Relaxed structures: Zr4SnSe10

The amount of Sc in a sheet of Zr4SnSe10 was varied, by putting it in place of one Zr atom (site 1 of 2) in cells of 60, 30 and 15 atoms. In each cell the atoms and the in-plane lattice relaxed.

A sheet of Zr4SnSe10, relaxed in r2SCAN:
15
Lattice="16.7019 -0.0048 0 -0.434 3.7874 0 0 0 16.4452" pbc="T T F"
Se 10.888 1.248 6.533
Se 14.097 3.534 6.486
Se 7.414 2.768 6.687
Se 0.98 2.031 6.757
Se 4.346 0.498 6.853
Zr 13.132 1.505 7.938
Sn 0 0 8.223
Zr 9.67 3.027 8.175
Zr 6.598 0.756 8.27
Zr 3.136 2.278 8.507
Se 11.922 3.285 9.593
Se 15.288 1.752 9.688
Se 8.854 1.014 9.758
Se 5.38 2.535 9.913
Se 2.171 0.249 9.96

A sheet of Zr4SnSe10, relaxed in PBEsol:
15
Lattice="16.414 -0.008 0 -0.4272 3.7284 0 0 0 16.4452" pbc="T T F"
Se 13.873 3.478 6.408
Se 10.653 1.221 6.466
Se 7.251 2.719 6.683
Se 1.034 2.007 6.785
Se 4.25 0.487 6.914
Zr 12.886 1.476 7.838
Zr 9.496 2.977 8.142
Sn 0 0 8.223
Zr 6.491 0.744 8.303
Zr 3.101 2.244 8.607
Se 11.737 3.233 9.532
Se 14.953 1.713 9.661
Se 8.736 1.001 9.762
Se 2.114 0.242 10.038
Se 5.334 2.5 9.979

A sheet of Zr4SnSe10, relaxed in HSE06:
15
Lattice="16.6156 -0.0081 0 -0.4325 3.7742 0 0 0 16.4452" pbc="T T F"
Se 10.827 1.241 6.53
Se 14.023 3.519 6.483
Se 7.373 2.757 6.686
Se 0.972 2.023 6.764
Se 4.321 0.495 6.855
Zr 13.063 1.497 7.937
Sn 0 0 8.223
Zr 9.618 3.014 8.172
Zr 6.565 0.752 8.274
Zr 3.12 2.269 8.508
Se 11.862 3.271 9.59
Se 15.211 1.743 9.681
Se 8.811 1.01 9.759
Se 5.356 2.526 9.916
Se 2.16 0.248 9.962

Sc substituting for Zr (site 1 of 2) in a sheet of Zr4SnSe10, 6.25% Sc, relaxed in r2SCAN:
60
Lattice="16.673 -0.0025 0 -1.7307 15.107 0 0 0 16.4452" pbc="T T F"
Se 10.875 1.247 6.54
Se 14.055 3.53 6.477
Se 10.453 5.029 6.534
Se 13.634 7.304 6.499
Se 10.013 8.799 6.538
Se 13.202 11.075 6.497
Se 9.589 12.573 6.532
Se 12.76 14.848 6.476
Se 1.001 2.028 6.719
Se 7.398 2.765 6.678
Se 0.547 5.808 6.746
Se 6.973 6.539 6.683
Se 6.539 10.313 6.68
Se -0.316 13.351 6.744
Se 6.101 14.089 6.676
Se 4.343 0.497 6.84
Se 3.911 4.278 6.844
Se 3.478 8.049 6.843
Se 0.109 9.576 6.751
Se 3.041 11.828 6.843
Sc 13.135 1.505 8.014
Zr 12.692 5.249 7.975
Zr 12.246 9.056 7.968
Zr 11.819 12.866 7.972
Sn 16.611 0.001 8.148
Sn 16.179 3.757 8.147
Zr 9.691 2.998 8.159
Zr 9.223 6.787 8.179
Sn 15.797 7.547 8.222
Zr 8.789 10.582 8.176
Sn 15.364 11.329 8.217
Zr 8.386 14.38 8.156
Zr 6.593 0.759 8.266
Zr 6.167 4.522 8.278
Zr 5.722 8.306 8.275
Zr 5.301 12.096 8.27
Zr 3.109 2.27 8.504
Zr 2.693 6.033 8.507
Zr 2.265 9.829 8.496
Zr 1.824 13.613 8.503
Se 11.878 3.296 9.624
Se 11.457 7.058 9.617
Se 11.024 10.825 9.616
Se 10.585 14.582 9.623
Se 15.304 1.754 9.685
Se 14.843 5.524 9.703
Se 14.401 9.305 9.708
Se 13.979 13.083 9.701
Se 8.836 1.011 9.763
Se 8.402 4.788 9.762
Se 7.97 8.567 9.765
Se 7.534 12.343 9.758
Se 2.165 0.247 9.944
Se 5.371 2.525 9.911
Se 1.733 4.024 9.946
Se 4.936 6.307 9.917
Se 4.501 10.081 9.913
Se 4.074 13.86 9.912
Se 1.301 7.804 9.957
Se 0.872 11.579 9.959

Sc substituting for Zr (site 1 of 2) in a sheet of Zr4SnSe10, 6.25% Sc, relaxed in PBEsol:
60
Lattice="16.3729 -0.0066 0 -1.7033 14.8694 0 0 0 16.4452" pbc="T T F"
Se 13.808 3.468 6.387
Se 13.409 7.188 6.421
Se 12.986 10.9 6.419
Se 12.532 14.616 6.386
Se 10.639 1.221 6.471
Se 10.216 4.942 6.466
Se 9.783 8.652 6.471
Se 9.367 12.367 6.462
Se 1.062 2.005 6.743
Se 7.226 2.715 6.678
Se 6.807 6.428 6.683
Se 6.38 10.144 6.679
Se 5.95 13.862 6.674
Se 0.611 5.732 6.772
Se 0.177 9.43 6.781
Se -0.235 13.146 6.769
Se 4.244 0.488 6.906
Se 3.817 4.206 6.91
Se 3.393 7.917 6.908
Se 2.959 11.64 6.908
Sc 12.882 1.476 7.918
Zr 12.442 5.167 7.871
Zr 12.005 8.907 7.865
Zr 11.584 12.651 7.868
Sn 16.301 -0.006 8.122
Zr 9.508 2.948 8.122
Sn 15.877 3.694 8.12
Zr 9.047 6.678 8.145
Zr 8.62 10.411 8.14
Zr 8.223 14.15 8.119
Sn 15.512 7.424 8.229
Sn 15.088 11.147 8.218
Zr 6.48 0.746 8.306
Zr 6.062 4.449 8.318
Zr 5.622 8.174 8.315
Zr 5.211 11.906 8.306
Zr 3.072 2.236 8.613
Zr 2.663 5.937 8.612
Zr 2.242 9.677 8.601
Zr 1.808 13.402 8.61
Se 11.686 3.243 9.564
Se 11.273 6.946 9.555
Se 10.845 10.655 9.553
Se 10.415 14.352 9.561
Se 14.965 1.716 9.654
Se 14.508 5.415 9.674
Se 14.067 9.149 9.685
Se 13.657 12.872 9.669
Se 8.719 0.997 9.768
Se 8.29 4.714 9.767
Se 7.865 8.436 9.77
Se 7.434 12.154 9.762
Se 2.094 0.239 10.017
Se 5.322 2.489 9.985
Se 1.669 3.957 10.021
Se 4.893 6.213 9.989
Se 1.255 7.679 10.038
Se 4.466 9.927 9.984
Se 0.835 11.395 10.043
Se 4.047 13.647 9.984

Sc substituting for Zr (site 1 of 2) in a sheet of Zr4SnSe10, 6.25% Sc, relaxed in HSE06:
60
Lattice="16.5523 -0.0072 0 -1.7225 15.062 0 0 0 16.4452" pbc="T T F"
Se 10.776 1.238 6.521
Se 13.952 3.52 6.451
Se 10.362 5.009 6.517
Se 13.538 7.28 6.483
Se 9.924 8.768 6.521
Se 13.109 11.037 6.481
Se 9.503 12.53 6.514
Se 12.664 14.795 6.451
Se 1.006 2.023 6.728
Se 7.328 2.753 6.683
Se 6.905 6.515 6.686
Se 6.474 10.278 6.683
Se 6.036 14.044 6.68
Se 0.55 5.794 6.758
Se 0.11 9.547 6.767
Se -0.308 13.31 6.757
Se 4.303 0.493 6.862
Se 3.874 4.262 6.865
Se 3.44 8.021 6.864
Se 3.005 11.791 6.864
Zr 12.152 9.023 7.944
Sc 13.037 1.496 7.988
Zr 12.595 5.232 7.951
Zr 11.727 12.82 7.951
Sn 16.482 -0.005 8.126
Zr 9.62 2.985 8.148
Sn 16.053 3.741 8.125
Zr 8.321 14.333 8.145
Zr 9.153 6.763 8.168
Sn 15.681 7.52 8.225
Zr 8.721 10.546 8.164
Sn 15.247 11.29 8.217
Zr 6.546 0.756 8.282
Zr 6.122 4.507 8.294
Zr 5.678 8.28 8.289
Zr 5.26 12.06 8.283
Zr 3.087 2.263 8.533
Zr 2.675 6.011 8.534
Zr 2.248 9.8 8.521
Zr 1.809 13.576 8.532
Se 11.799 3.288 9.607
Se 11.382 7.036 9.599
Se 10.951 10.789 9.597
Se 10.512 14.532 9.605
Se 15.199 1.745 9.662
Se 14.733 5.498 9.686
Se 14.289 9.273 9.696
Se 13.872 13.044 9.684
Se 8.788 1.008 9.764
Se 8.356 4.774 9.761
Se 7.925 8.541 9.764
Se 7.49 12.305 9.756
Se 5.346 2.518 9.933
Se 4.912 6.29 9.937
Se 4.478 10.051 9.932
Se 4.056 13.819 9.933
Se 2.147 0.246 9.963
Se 1.716 4.012 9.964
Se 1.285 7.78 9.976
Se 0.858 11.544 9.979

Sc substituting for Zr (site 1 of 2) in a sheet of Zr4SnSe10, 12.5% Sc, relaxed in r2SCAN:
30
Lattice="16.6348 0.0037 0 -0.8606 7.5361 0 0 0 16.4452" pbc="T T F"
Se 10.852 1.247 6.525
Se 14.026 3.522 6.47
Se 10.442 5.017 6.513
Se 13.599 7.285 6.473
Se 1.011 2.024 6.731
Se 7.375 2.758 6.674
Se 0.566 5.791 6.75
Se 6.946 6.523 6.674
Se 4.327 0.494 6.855
Se 3.895 4.269 6.859
Sc 13.102 1.505 8.009
Zr 12.667 5.274 7.977
Zr 9.668 3.002 8.145
Sn 16.133 3.755 8.145
Zr 9.232 6.805 8.146
Sn 16.566 0.004 8.151
Zr 6.575 0.757 8.277
Zr 6.162 4.526 8.285
Zr 3.106 2.271 8.53
Zr 2.684 6.033 8.539
Se 11.848 3.286 9.622
Se 11.422 7.023 9.622
Se 15.258 1.757 9.693
Se 14.811 5.519 9.704
Se 8.826 1.014 9.763
Se 8.392 4.782 9.752
Se 5.368 2.523 9.928
Se 4.941 6.298 9.932
Se 2.151 0.25 9.964
Se 1.726 4.017 9.97

Sc substituting for Zr (site 1 of 2) in a sheet of Zr4SnSe10, 12.5% Sc, relaxed in PBEsol:
30
Lattice="16.3307 0.0006 0 -0.8462 7.4144 0 0 0 16.4452" pbc="T T F"
Se 13.778 3.459 6.386
Se 10.206 4.929 6.449
Se 13.358 7.17 6.389
Se 10.616 1.22 6.46
Se 7.202 2.708 6.675
Se 6.781 6.411 6.676
Se 1.071 1.999 6.754
Se 0.635 5.708 6.77
Se 4.23 0.483 6.917
Se 3.802 4.198 6.921
Sc 12.847 1.476 7.918
Zr 12.419 5.185 7.877
Zr 9.483 2.951 8.111
Sn 15.833 3.692 8.125
Zr 9.053 6.692 8.112
Sn 15.412 7.414 8.136
Zr 6.462 0.745 8.321
Zr 6.058 4.452 8.326
Zr 3.068 2.236 8.632
Zr 2.653 5.935 8.639
Se 11.653 3.232 9.567
Se 11.234 6.911 9.567
Se 14.913 1.72 9.668
Se 14.476 5.418 9.673
Se 8.705 1.001 9.77
Se 8.278 4.708 9.76
Se 2.078 0.242 10.033
Se 5.315 2.486 10
Se 1.662 3.949 10.041
Se 4.895 6.201 10.004

Sc substituting for Zr (site 1 of 2) in a sheet of Zr4SnSe10, 12.5% Sc, relaxed in HSE06:
30
Lattice="16.4727 0.031 0 -0.8398 7.5295 0 0 0 16.4452" pbc="T T F"
Se 13.902 3.533 6.435
Se 13.485 7.29 6.436
Se 10.718 1.254 6.498
Se 10.322 5.022 6.487
Se 1.022 2.021 6.747
Se 7.283 2.76 6.684
Se 6.862 6.523 6.685
Se 0.589 5.782 6.766
Se 4.271 0.496 6.891
Se 3.85 4.269 6.894
Zr 12.549 5.283 7.926
Sc 12.975 1.519 7.963
Sn 16.395 0.031 8.132
Zr 9.58 3.016 8.135
Sn 15.974 3.779 8.131
Zr 9.157 6.816 8.134
Zr 6.515 0.771 8.304
Zr 6.112 4.536 8.309
Zr 3.081 2.286 8.576
Zr 2.669 6.046 8.585
Se 11.758 3.31 9.59
Se 11.339 7.036 9.589
Se 15.109 1.785 9.669
Se 14.668 5.547 9.677
Se 8.765 1.032 9.765
Se 8.343 4.796 9.752
Se 2.123 0.264 9.993
Se 5.339 2.536 9.961
Se 1.706 4.028 9.998
Se 4.924 6.307 9.966

Sc substituting for Zr (site 1 of 2) in a sheet of Zr4SnSe10, 25% Sc, relaxed in r2SCAN:
15
Lattice="16.5864 0.0017 0 -0.4295 3.7484 0 0 0 16.4452" pbc="T T F"
Se 13.976 3.5 6.397
Se 10.803 1.238 6.492
Se 1.051 2.019 6.742
Se 7.325 2.738 6.687
Se 4.312 0.494 6.894
Sc 13.058 1.496 7.972
Zr 9.668 3.007 8.131
Sn 16.015 3.734 8.06
Zr 6.585 0.754 8.325
Zr 3.099 2.254 8.601
Se 11.819 3.253 9.611
Se 15.206 1.742 9.661
Se 8.817 1.01 9.774
Se 2.149 0.246 10.009
Se 5.37 2.514 9.982

Sc substituting for Zr (site 1 of 2) in a sheet of Zr4SnSe10, 25% Sc, relaxed in PBEsol:
15
Lattice="16.26 -0.0046 0 -0.4225 3.687 0 0 0 16.4452" pbc="T T F"
Se 13.712 3.439 6.306
Se 10.552 1.209 6.42
Se 7.138 2.686 6.695
Se 1.12 1.996 6.769
Se 4.202 0.481 6.964
Sc 12.79 1.465 7.866
Sn 15.695 3.666 8.038
Zr 9.468 2.953 8.089
Zr 6.464 0.741 8.377
Zr 3.056 2.218 8.712
Se 14.833 1.7 9.63
Se 11.616 3.199 9.551
Se 8.693 0.996 9.78
Se 2.052 0.235 10.078
Se 5.308 2.476 10.063

Sc substituting for Zr (site 1 of 2) in a sheet of Zr4SnSe10, 25% Sc, relaxed in HSE06:
15
Lattice="16.5843 0.018 0 -0.4258 3.7158 0 0 0 16.4452" pbc="T T F"
Se 13.986 3.485 6.361
Se 10.796 1.237 6.471
Se 7.321 2.721 6.694
Se 1.082 2.006 6.766
Se 4.311 0.494 6.928
Sc 13.043 1.494 7.946
Sn 16.005 3.716 8.02
Zr 9.655 2.989 8.116
Zr 6.581 0.754 8.344
Zr 3.103 2.238 8.65
Se 15.207 1.742 9.622
Se 11.819 3.236 9.592
Se 8.823 1.011 9.771
Se 2.152 0.247 10.047
Se 5.386 2.499 10.009
